Cubic MgScIrPt from first principles

The starting structure is a calculated one from the Alexandria database (agm001301654).

How was it computed?
r2SCAN: meta-GGA DFT (our DFT code), gave the structure
HSE06: hybrid DFT (our DFT code), relaxed for itself

Computing times, on virtual CPUs of a shared AMD EPYC server
Method | k-points | One run
r2SCAN (our DFT code) | 11×11×11 | 29 s on 1 CPU
SCAN+rVV10 (VASP) | 11×11×11 | not given
r2SCAN+rVV10 (our DFT code) | 11×11×11 | 21 s on 1 CPU
HSE06 (our DFT code) | 9×9×9 | 45 s on 4 CPUs
One run is the wall time to compute the 4-atom cell from scratch, at fixed geometry with those k-points, plus any analysis of its bands, orbitals and charges, which differs between methods.

The plasma energy is the unscreened one, from the bands' slopes on the Fermi surface, which was sampled on a fine grid of its own, and not on the k-mesh. It is not the plasmon's energy, which is shifted by transitions between bands. Among metals that have been measured, Drude fits to optical data mostly come within 10% of such values for simple and noble metals. They are up to about 40% lower for transition metals and their compounds, and lower still for strongly correlated ones. Spin-orbit coupling can matter with Ir and Pt: in tests on metals with 5d elements, it lowered the plasma energy by 5% typically and 17% at most. The resistivity is only the part that phonons cause in a perfect, ordered crystal, by the Boltzmann equation with harmonic phonons and no thermal expansion. In tests, half of 74 compounds measured 1.1 to 2 times r2SCAN's value, or 1.2 to 2.1 times PBEsol's, in part from their defects. A quarter measured more, carbides often several times as much, and a few about a third less than was computed. Spin-orbit coupling is left out, and can matter with Ir or Pt: in tests with Ta, W, Re, Ir and Pt, leaving it out put the resistivity 4 to 36% low. HSE06 tends to make a metal's bands too wide and its moments too large, so a GGA is often nearer to measurement.

Where are the atoms?
data_MgScIrPt
_symmetry_space_group_name_H-M 'F-43m'
_symmetry_Int_Tables_number 216
_cell_length_a 6.353
_cell_length_b 6.353
_cell_length_c 6.353
_cell_angle_alpha 90
_cell_angle_beta 90
_cell_angle_gamma 90
loop_
_atom_site_label
_atom_site_fract_x
_atom_site_fract_y
_atom_site_fract_z
Mg1 0 0 0.5
Sc1 0 0 0
Ir1 0.25 0.25 0.25
Pt1 0.25 0.25 0.75

What does the calculation predict?
Property | Method and value
Formation energy (eV/atom) | r2SCAN gives −0.965, HSE06 gives −1.031
Volume per atom (Å³) | r2SCAN gives 16.02, HSE06 gives 15.92
Resistivity from phonons at 300 K (mean over directions), in μΩ cm | r2SCAN gives 6.96
Drude plasma energy (mean over directions), in eV | r2SCAN gives 3.60

It has no band gap in r2SCAN. It has none in HSE06 either.

What is known of its stability?
At 0 K, r2SCAN finds no imaginary vibration in a supercell of 256 atoms.